Relaxed structures: CuGaSTe

A uniaxial stress strained CuGaSTe along [0001]. Positive strain is tensile. Indices refer to the conventional cell of the ordered crystal (R3m). The atoms and the rest of the lattice relaxed, so that the only stress is the imposed one.

CuGaSTe (R3m), -2% uniaxial strain along [0001], relaxed in PBEsol (VASP) (doubtful):
{"group": "R3m", "cell": {"a": 3.986, "c": 19.198}, "sites": [["Cu", "3a", 0, 0, 0.4815], ["Ga", "3a", 0, 0, 0.0177], ["S", "3a", 0, 0, 0.1323], ["Te", "3a", 0, 0, 0.6184]]}

CuGaSTe (R3m), -1% uniaxial strain along [0001], relaxed in PBEsol (VASP) (doubtful):
{"group": "R3m", "cell": {"a": 3.977, "c": 19.394}, "sites": [["Cu", "3a", 0, 0, 0.5182], ["Ga", "3a", 0, 0, 0.982], ["S", "3a", 0, 0, 0.8682], ["Te", "3a", 0, 0, 0.3815]]}

CuGaSTe (R3m), +1% uniaxial strain along [0001], relaxed in PBEsol (VASP) (doubtful):
{"group": "R3m", "cell": {"a": 3.961, "c": 19.786}, "sites": [["Cu", "3a", 0, 0, 0.518], ["Ga", "3a", 0, 0, 0.9815], ["S", "3a", 0, 0, 0.8693], ["Te", "3a", 0, 0, 0.3812]]}

CuGaSTe (R3m), +2% uniaxial strain along [0001], relaxed in PBEsol (VASP) (doubtful):
{"group": "R3m", "cell": {"a": 3.954, "c": 19.981}, "sites": [["Cu", "3a", 0, 0, 0.4817], ["Ga", "3a", 0, 0, 0.0189], ["S", "3a", 0, 0, 0.1303], ["Te", "3a", 0, 0, 0.6191]]}

CuGaSTe (R3m), +2% uniaxial strain along [0001], other dimensions held, relaxed in PBEsol (VASP) (doubtful):
{"group": "R3m", "cell": {"a": 3.969, "c": 19.981}, "sites": [["Cu", "3a", 0, 0, 0.5184], ["Ga", "3a", 0, 0, 0.9812], ["S", "3a", 0, 0, 0.8697], ["Te", "3a", 0, 0, 0.3807]]}
